Relaxed structures: CuAlO2

Hydrostatic pressure was applied to CuAlO2. The atoms and the lattice relaxed at each pressure.

CuAlO2 (R-3m), at 2 GPa, relaxed in PBEsol (VASP):
{"group": "R-3m", "cell": {"a": 2.837, "c": 16.896}, "sites": [["Al", "3b", 0, 0, 0.5], ["Cu", "3a", 0, 0, 0], ["O", "6c", 0, 0, 0.1095]]}

CuAlO2 (R-3m), at 2 GPa, relaxed in LDA (Quantum ESPRESSO):
{"group": "R-3m", "cell": {"a": 2.809, "c": 16.742}, "sites": [["Al", "3b", 0, 0, 0.5], ["Cu", "3a", 0, 0, 0], ["O", "6c", 0, 0, 0.1093]]}

CuAlO2 (R-3m), at 4 GPa, relaxed in LDA (Quantum ESPRESSO):
{"group": "R-3m", "cell": {"a": 2.797, "c": 16.716}, "sites": [["Al", "3b", 0, 0, 0.5], ["Cu", "3a", 0, 0, 0], ["O", "6c", 0, 0, 0.1092]]}

CuAlO2 (R-3m), at 6 GPa, relaxed in PBEsol (VASP):
{"group": "R-3m", "cell": {"a": 2.812, "c": 16.838}, "sites": [["Al", "3b", 0, 0, 0.5], ["Cu", "3a", 0, 0, 0], ["O", "6c", 0, 0, 0.1093]]}

CuAlO2 (R-3m), at 6 GPa, relaxed in LDA (Quantum ESPRESSO):
{"group": "R-3m", "cell": {"a": 2.786, "c": 16.691}, "sites": [["Al", "3b", 0, 0, 0.5], ["Cu", "3a", 0, 0, 0], ["O", "6c", 0, 0, 0.1091]]}

CuAlO2 (R-3m), at 8 GPa, relaxed in LDA (Quantum ESPRESSO):
{"group": "R-3m", "cell": {"a": 2.775, "c": 16.668}, "sites": [["Al", "3b", 0, 0, 0.5], ["Cu", "3a", 0, 0, 0], ["O", "6c", 0, 0, 0.109]]}
